Relaxed structures: Cd2SSe

The amount of As in strained Cd2SSe was varied, by putting it in place of one Se atom in cells of 28 and 16 atoms. In each cell the atoms and the lattice normal to the strained plane relaxed.

As substituting for Se in Cd2SSe (R3m), under +0.5% of biaxial strain in the (0001) plane ({111} on the underlying cubic axes), 14.3% As, spin-polarized, relaxed in PBEsol (VASP):
{"group": "R3", "cell": {"a": 11.2, "c": 20.653}, "sites": [["As", "3a", 0, 0, 0.8777], ["Cd", "3a", 0, 0, 0.0021], ["Cd", "3a", 0, 0, 0.4957], ["Cd", "9b", 0.0481, 0.2387, 0.6707], ["Cd", "9b", 0.0486, 0.24, 0.1644], ["Cd", "9b", 0.1442, 0.7172, 0.0037], ["Cd", "9b", 0.1482, 0.7123, 0.4953], ["S", "3a", 0, 0, 0.3735], ["S", "9b", 0.047, 0.2384, 0.0423], ["S", "9b", 0.1419, 0.7149, 0.3728], ["Se", "9b", 0.0508, 0.239, 0.5423], ["Se", "9b", 0.1424, 0.7153, 0.8755]]}

As substituting for Se in Cd2SSe (R3m), under +0.5% of biaxial strain in the (0001) plane ({111} on the underlying cubic axes), 25% As, relaxed in PBEsol (VASP):
{"group": "R3m", "cell": {"a": 8.467, "c": 20.651}, "sites": [["As", "3a", 0, 0, 0.1227], ["Cd", "3a", 0, 0, 0.5029], ["Cd", "3a", 0, 0, 0.9978], ["Cd", "9b", 0.0007, 0.5004, 0.9961], ["Cd", "9b", 0.1706, 0.3411, 0.837], ["S", "3a", 0, 0, 0.6257], ["S", "9b", 0.0002, 0.5001, 0.6258], ["Se", "9b", 0.1676, 0.3353, 0.458]]}
